Trigonal In6AlN5Sb2 from first principles

This crystal was modelled from In6AlP5Sb2 (R3m; itself made from InP by substitution) by replacing P by N.

We optimised the atoms and lattice with plane-wave r2SCAN in VASP, keeping the symmetry. For comparison we relaxed it with PBEsol (VASP) and the machine-learned potential PET-OMAD-S.

Computing times, on virtual CPUs of a shared Intel Xeon server
Method | k-points | One run
r2SCAN (VASP) | 9×9×9 | 17 min on 16 CPUs
PBEsol (VASP) | 9×9×9 | 8.4 min on 8 CPUs
HSE06 (VASP) | 5×5×5 | 2.2 h on 16 CPUs
PET-OMAD-S | n/a | under 1 s on 1 CPU
One run is the wall time to compute the 14-atom cell from scratch, at fixed geometry with those k-points, plus any analysis of its bands, orbitals and charges, which differs between methods.

An atom moved by 1.2 Å as the cell relaxed, so its bonds may not be those that it was built with. The cell's proportions changed by 36% as it relaxed. A machine-learned potential finds that this structure, once disturbed, distorts and gains at least 22 meV per atom. The density of states is a broadened average over interpolated bands, and can be 20% or more from the value at the Fermi level itself.

The crystal is trigonal, R3m (No. 160, hexagonal axes), with a = 3.388 Å, c = 82.328 Å. Its sites are Al 3a (0, 0, 0.1343); N 3a (0, 0, 0.7581), 3a (0, 0, 0.4615), 3a (0, 0, 0.9032), 3a (0, 0, 0.6058), 3a (0, 0, 0.3085); In 3a (0, 0, 0.9857), 3a (0, 0, 0.7312), 3a (0, 0, 0.4344), 3a (0, 0, 0.8767), 3a (0, 0, 0.5798), 3a (0, 0, 0.2826); Sb 3a (0, 0, 0.0204), 3a (0, 0, 0.1677).

At 0 K, PET-OMAD-S finds a vibration that is very soft or unstable.

Formation energy (eV/atom): r2SCAN gives −0.082, PBEsol gives −0.014, PET-OMAD-S gives −0.010
Volume per atom (Å³): r2SCAN gives 19.49, PBEsol gives 18.72, PET-OMAD-S gives 18.76
Density of states within 0.4 eV of E_F (states/eV per atom): r2SCAN gives 0.17, PBEsol gives 0.21

It has no band gap in r2SCAN.